Relaxed structures: HfZr6N7

Hydrostatic pressure was applied to HfZr6N7. The atoms and the lattice relaxed at each pressure.

HfZr6N7 (R-3m), relaxed in r2SCAN (VASP):
{"group": "R-3m", "cell": {"a": 3.232, "c": 55.654}, "sites": [["Hf", "3b", 0, 0, 0.5], ["N", "3a", 0, 0, 0], ["N", "6c", 0, 0, 0.1442], ["N", "6c", 0, 0, 0.2855], ["N", "6c", 0, 0, 0.4288], ["Zr", "6c", 0, 0, 0.0717], ["Zr", "6c", 0, 0, 0.2141], ["Zr", "6c", 0, 0, 0.3572]]}

HfZr6N7 (R-3m), relaxed in PBEsol (VASP):
{"group": "R-3m", "cell": {"a": 3.21, "c": 55.257}, "sites": [["Hf", "3b", 0, 0, 0.5], ["N", "3a", 0, 0, 0], ["N", "6c", 0, 0, 0.1439], ["N", "6c", 0, 0, 0.2855], ["N", "6c", 0, 0, 0.4288], ["Zr", "6c", 0, 0, 0.0717], ["Zr", "6c", 0, 0, 0.2141], ["Zr", "6c", 0, 0, 0.3572]]}

HfZr6N7 (R-3m), at 3 GPa, relaxed in r2SCAN (VASP):
{"group": "R-3m", "cell": {"a": 3.22, "c": 55.45}, "sites": [["Hf", "3b", 0, 0, 0.5], ["N", "3a", 0, 0, 0], ["N", "6c", 0, 0, 0.1441], ["N", "6c", 0, 0, 0.2855], ["N", "6c", 0, 0, 0.4288], ["Zr", "6c", 0, 0, 0.0717], ["Zr", "6c", 0, 0, 0.2141], ["Zr", "6c", 0, 0, 0.3572]]}

HfZr6N7 (R-3m), at 3 GPa, relaxed in PBEsol (VASP):
{"group": "R-3m", "cell": {"a": 3.198, "c": 55.06}, "sites": [["Hf", "3b", 0, 0, 0.5], ["N", "3a", 0, 0, 0], ["N", "6c", 0, 0, 0.1439], ["N", "6c", 0, 0, 0.2855], ["N", "6c", 0, 0, 0.4288], ["Zr", "6c", 0, 0, 0.0717], ["Zr", "6c", 0, 0, 0.2141], ["Zr", "6c", 0, 0, 0.3572]]}

HfZr6N7 (R-3m), at 6 GPa, relaxed in r2SCAN (VASP):
{"group": "R-3m", "cell": {"a": 3.209, "c": 55.256}, "sites": [["Hf", "3b", 0, 0, 0.5], ["N", "3a", 0, 0, 0], ["N", "6c", 0, 0, 0.1441], ["N", "6c", 0, 0, 0.2855], ["N", "6c", 0, 0, 0.4288], ["Zr", "6c", 0, 0, 0.0717], ["Zr", "6c", 0, 0, 0.2141], ["Zr", "6c", 0, 0, 0.3572]]}

HfZr6N7 (R-3m), at 6 GPa, relaxed in PBEsol (VASP):
{"group": "R-3m", "cell": {"a": 3.187, "c": 54.872}, "sites": [["Hf", "3b", 0, 0, 0.5], ["N", "3a", 0, 0, 0], ["N", "6c", 0, 0, 0.1439], ["N", "6c", 0, 0, 0.2855], ["N", "6c", 0, 0, 0.4288], ["Zr", "6c", 0, 0, 0.0717], ["Zr", "6c", 0, 0, 0.2141], ["Zr", "6c", 0, 0, 0.3572]]}

HfZr6N7 (R-3m), at 9 GPa, relaxed in r2SCAN (VASP):
{"group": "R-3m", "cell": {"a": 3.198, "c": 55.072}, "sites": [["Hf", "3b", 0, 0, 0.5], ["N", "3a", 0, 0, 0], ["N", "6c", 0, 0, 0.1441], ["N", "6c", 0, 0, 0.2855], ["N", "6c", 0, 0, 0.4288], ["Zr", "6c", 0, 0, 0.0717], ["Zr", "6c", 0, 0, 0.214], ["Zr", "6c", 0, 0, 0.3572]]}

HfZr6N7 (R-3m), at 9 GPa, relaxed in PBEsol (VASP):
{"group": "R-3m", "cell": {"a": 3.177, "c": 54.694}, "sites": [["Hf", "3b", 0, 0, 0.5], ["N", "3a", 0, 0, 0], ["N", "6c", 0, 0, 0.1439], ["N", "6c", 0, 0, 0.2855], ["N", "6c", 0, 0, 0.4288], ["Zr", "6c", 0, 0, 0.0717], ["Zr", "6c", 0, 0, 0.214], ["Zr", "6c", 0, 0, 0.3572]]}

HfZr6N7 (R-3m), at 12 GPa, relaxed in r2SCAN (VASP):
{"group": "R-3m", "cell": {"a": 3.188, "c": 54.897}, "sites": [["Hf", "3b", 0, 0, 0.5], ["N", "3a", 0, 0, 0], ["N", "6c", 0, 0, 0.1441], ["N", "6c", 0, 0, 0.2855], ["N", "6c", 0, 0, 0.4288], ["Zr", "6c", 0, 0, 0.0717], ["Zr", "6c", 0, 0, 0.214], ["Zr", "6c", 0, 0, 0.3572]]}

HfZr6N7 (R-3m), at 12 GPa, relaxed in PBEsol (VASP):
{"group": "R-3m", "cell": {"a": 3.167, "c": 54.523}, "sites": [["Hf", "3b", 0, 0, 0.5], ["N", "3a", 0, 0, 0], ["N", "6c", 0, 0, 0.1439], ["N", "6c", 0, 0, 0.2855], ["N", "6c", 0, 0, 0.4288], ["Zr", "6c", 0, 0, 0.0717], ["Zr", "6c", 0, 0, 0.214], ["Zr", "6c", 0, 0, 0.3572]]}
